Relaxed structures: Rh2PtIn

One point defect at a time was put into Rh2PtIn: In vacancy; In-on-Pt antisite. The perfect cell has 32 atoms. Its lattice was held, and the atoms relaxed.

Rh2PtIn (I4/mmm), relaxed in r2SCAN+SOC:
{"group": "I4/mmm", "cell": {"a": 4.035, "c": 7.602}, "sites": [["In", "2b", 0, 0, 0.5], ["Pt", "2a", 0, 0, 0], ["Rh", "4d", 0, 0.5, 0.25]]}

A neutral In vacancy in Rh2PtIn (I4/mmm), 32-atom cell, relaxed in r2SCAN:
{"group": "I4/mmm", "cell": {"a": 8.061, "c": 15.244}, "sites": [["In", "2b", 0, 0, 0.5], ["In", "4c", 0, 0.5, 0], ["In", "8f", 0.25, 0.25, 0.25], ["Pt", "4d", 0, 0.5, 0.25], ["Pt", "4e", 0, 0, 0.2503], ["Pt", "8h", 0.2432, 0.2432, 0], ["Rh", "16n", 0, 0.2392, 0.12], ["Rh", "16n", 0, 0.2502, 0.3761]]}

A neutral In vacancy in Rh2PtIn (I4/mmm), 32-atom cell, relaxed in PBEsol:
{"group": "I4/mmm", "cell": {"a": 8.018, "c": 15.16}, "sites": [["In", "2b", 0, 0, 0.5], ["In", "4c", 0, 0.5, 0], ["In", "8f", 0.25, 0.25, 0.25], ["Pt", "4d", 0, 0.5, 0.25], ["Pt", "4e", 0, 0, 0.2505], ["Pt", "8h", 0.243, 0.243, 0], ["Rh", "16n", 0, 0.2394, 0.1203], ["Rh", "16n", 0, 0.2505, 0.3762]]}

A neutral In vacancy in Rh2PtIn (I4/mmm), 32-atom cell, relaxed in r2SCAN+SOC:
{"group": "I4/mmm", "cell": {"a": 8.071, "c": 15.205}, "sites": [["In", "2b", 0, 0, 0.5], ["In", "4c", 0, 0.5, 0], ["In", "8f", 0.25, 0.25, 0.25], ["Pt", "4d", 0, 0.5, 0.25], ["Pt", "4e", 0, 0, 0.2503], ["Pt", "8h", 0.2429, 0.2429, 0], ["Rh", "16n", 0, 0.2393, 0.1202], ["Rh", "16n", 0, 0.2502, 0.3761]]}

A neutral In-on-Pt antisite in Rh2PtIn (I4/mmm), 32-atom cell, relaxed in r2SCAN:
{"group": "I4/mmm", "cell": {"a": 8.061, "c": 15.244}, "sites": [["In", "2a", 0, 0, 0], ["In", "4d", 0, 0.5, 0.25], ["In", "4e", 0, 0, 0.2469], ["In", "8h", 0.2429, 0.2429, 0.5], ["Pt", "2b", 0, 0, 0.5], ["Pt", "4c", 0, 0.5, 0], ["Pt", "8f", 0.25, 0.25, 0.25], ["Rh", "16n", 0, 0.2496, 0.3727], ["Rh", "16n", 0, 0.2543, 0.1237]]}

A neutral In-on-Pt antisite in Rh2PtIn (I4/mmm), 32-atom cell, relaxed in PBEsol:
{"group": "I4/mmm", "cell": {"a": 8.018, "c": 15.16}, "sites": [["In", "2a", 0, 0, 0], ["In", "4d", 0, 0.5, 0.25], ["In", "4e", 0, 0, 0.2471], ["In", "8h", 0.2435, 0.2435, 0.5], ["Pt", "2b", 0, 0, 0.5], ["Pt", "4c", 0, 0.5, 0], ["Pt", "8f", 0.25, 0.25, 0.25], ["Rh", "16n", 0, 0.2496, 0.3731], ["Rh", "16n", 0, 0.2545, 0.1241]]}

A neutral In-on-Pt antisite in Rh2PtIn (I4/mmm), 32-atom cell, relaxed in r2SCAN+SOC:
{"group": "I4/mmm", "cell": {"a": 8.071, "c": 15.205}, "sites": [["In", "2a", 0, 0, 0], ["In", "4d", 0, 0.5, 0.25], ["In", "4e", 0, 0, 0.247], ["In", "8h", 0.2431, 0.2431, 0.5], ["Pt", "2b", 0, 0, 0.5], ["Pt", "4c", 0, 0.5, 0], ["Pt", "8f", 0.25, 0.25, 0.25], ["Rh", "16n", 0, 0.2499, 0.3729], ["Rh", "16n", 0, 0.2544, 0.1238]]}
